Crystal record: TeSO6 (P4/mmm)

This crystal was built from WMoO6 (P4/mmm; itself made from WO3 by substitution) by replacing W by Te, then replacing Mo by S.

Method
We optimised the atoms and lattice with plane-wave PBE in VASP, keeping the symmetry. For comparison we relaxed it with the machine-learned potential MACE-MPA-0.

Computing times, on virtual CPUs of a shared server
Method | k-points | One run
PBE (VASP) | 7×7×10 | 2.2 min on 1 CPU
LAK (VASP) | 7×7×10 | 6.2 min on 1 CPU
MACE-MPA-0 | n/a | under 1 s on 1 CPU
One run is the wall time to compute the 8-atom cell from scratch, at fixed geometry with those k-points, plus any analysis of its bands, orbitals and charges, which differs between methods.

A machine-learned potential finds that this structure, once disturbed, distorts and gains at least 576 meV per atom. The density of states is a broadened average over interpolated bands, and can be 20% or more from the value at the Fermi level itself. The formation energy's elemental references include the S8 molecule.

Structure
{"space_group": "P4/mmm (No. 123)", "abc_angstrom": [5.137, 5.137, 3.801], "angles": [90, 90, 90], "sites": [["O", "4j", 0.2777, 0.2777, 0], ["O", "1b", 0, 0, 0.5], ["O", "1d", 0.5, 0.5, 0.5], ["S", "1c", 0.5, 0.5, 0], ["Te", "1a", 0, 0, 0]]}

Stability
At 0 K, MACE-MPA-0 finds it unstable, with imaginary vibration at the zone centre (down to 611i cm⁻¹).

Properties
Property | Method and value
Formation energy (eV/atom) | PBE gives −0.206
Volume per atom (Å³) | PBE gives 12.54, MACE-MPA-0 gives 12.03
Bulk modulus (GPa) | MACE-MPA-0 gives 125
Density of states at E_F (states/eV per atom) | PBE gives 0.64

It has no band gap in PBE, and the states at the Fermi level are mainly O p.